Relaxed structures: Al4N3P

Biaxial strain was applied to Al4N3P in the (001) plane. Positive strain is tensile. Indices refer to the conventional cell of the ordered crystal (Pm). The atoms and the rest of the lattice relaxed, so that the only stress is the imposed one.

Al4N3P (Pm), +0.5% biaxial strain in the (001) plane, relaxed in PBE (VASP):
{"group": "Pm", "cell": {"a": 5.354, "b": 3.316, "c": 5.77, "beta": 90.53}, "sites": [["Al", "1a", 0.5222, 0, 0.7951], ["Al", "1a", 0.9355, 0, 0.1678], ["Al", "1b", 0.0172, 0.5, 0.6671], ["Al", "1b", 0.5262, 0.5, 0.3739], ["N", "1a", 0.8844, 0, 0.8184], ["N", "1b", 0.3862, 0.5, 0.6699], ["N", "1b", 0.8781, 0.5, 0.3484], ["P", "1a", 0.3702, 0, 0.1593]]}

Al4N3P (Pm), +1% biaxial strain in the (001) plane, relaxed in PBE (VASP):
{"group": "Pm", "cell": {"a": 5.38, "b": 3.332, "c": 5.751, "beta": 90.51}, "sites": [["Al", "1a", 0.522, 0, 0.7951], ["Al", "1a", 0.9363, 0, 0.1676], ["Al", "1b", 0.0175, 0.5, 0.6669], ["Al", "1b", 0.5268, 0.5, 0.3736], ["N", "1a", 0.884, 0, 0.818], ["N", "1b", 0.3862, 0.5, 0.6706], ["N", "1b", 0.8775, 0.5, 0.3476], ["P", "1a", 0.3697, 0, 0.1606]]}

Al4N3P (Pm), +1.5% biaxial strain in the (001) plane, relaxed in PBE (VASP):
{"group": "Pm", "cell": {"a": 5.407, "b": 3.349, "c": 5.732, "beta": 90.5}, "sites": [["Al", "1a", 0.5219, 0, 0.7951], ["Al", "1a", 0.9371, 0, 0.1675], ["Al", "1b", 0.0178, 0.5, 0.6667], ["Al", "1b", 0.5273, 0.5, 0.3733], ["N", "1a", 0.8835, 0, 0.8177], ["N", "1b", 0.3861, 0.5, 0.6712], ["N", "1b", 0.877, 0.5, 0.3467], ["P", "1a", 0.3693, 0, 0.1618]]}

Al4N3P (Pm), +1.5% biaxial strain in the (001) plane, other dimensions held, relaxed in PBE (VASP):
{"group": "Pm", "cell": {"a": 5.407, "b": 3.349, "c": 5.789, "beta": 90.56}, "sites": [["Al", "1a", 0.5219, 0, 0.7953], ["Al", "1a", 0.9373, 0, 0.168], ["Al", "1b", 0.017, 0.5, 0.6668], ["Al", "1b", 0.5265, 0.5, 0.3735], ["N", "1a", 0.8836, 0, 0.8183], ["N", "1b", 0.3863, 0.5, 0.6699], ["N", "1b", 0.877, 0.5, 0.3477], ["P", "1a", 0.3704, 0, 0.1605]]}
